Relaxed structures: In6AlAs4Sb3

The amount of Si in In6AlAs4Sb3 was varied, by putting it in place of one As atom (site 2 of 4) in cells of 28 and 14 atoms. In each cell the atoms and the lattice relaxed.

Si substituting for As (site 2 of 4) in In6AlAs4Sb3 (Imm2), 12.5% Si, relaxed in LDA (VASP):
28
Lattice="4.3683 4.3083 0 4.3696 -4.3096 0 2.1841 2.1541 -21.7149" pbc="T T T"
In 6.554 -0.003 -20.315
In 6.552 4.31 -20.315
As 4.369 -0.001 -18.837
As 4.368 4.308 -18.834
In 4.369 2.152 -17.339
In 8.737 2.155 -17.339
Sb 2.184 2.154 -15.643
Sb 6.553 2.153 -15.642
In 6.558 -0.001 -13.91
In 6.548 4.308 -13.91
Sb 4.369 -0.001 -12.242
Sb 4.368 4.308 -12.227
In 4.37 -2.148 -10.459
In 4.368 2.147 -10.459
As 2.184 2.154 -9.022
As 6.553 2.153 -9.023
In 2.233 -0.001 -7.466
In 6.505 -0.001 -7.466
Si 4.369 -0.001 -6.068
As 4.368 4.308 -6.074
In 4.37 -2.109 -4.613
In 4.368 2.108 -4.613
As 2.184 2.154 -3.094
As 6.553 2.153 -3.095
Al 2.188 -0.001 -1.828
Al 6.55 -0.001 -1.828
Sb 4.369 -0.001 -0.314
Sb 4.368 4.308 -0.32

Si substituting for As (site 2 of 4) in In6AlAs4Sb3 (Imm2), 25% Si, relaxed in LDA (VASP):
14
Lattice="0 -4.28 0 -4.3351 0 0 2.1675 -2.14 -21.9905" pbc="T T T"
In -2.168 -4.28 -20.548
As 0 -4.28 -19.059
In 0 -2.14 -17.551
Sb -2.168 -2.14 -15.845
In -2.168 -4.28 -14.103
Sb 0 -4.28 -12.415
In 0 -2.14 -10.644
As -2.168 -2.14 -9.176
In -2.168 -4.28 -7.617
Si 0 -4.28 -6.148
In 0 -2.14 -4.634
As -2.168 -2.14 -3.095
Al -2.168 -4.28 -1.812
Sb 0 -4.28 -0.291
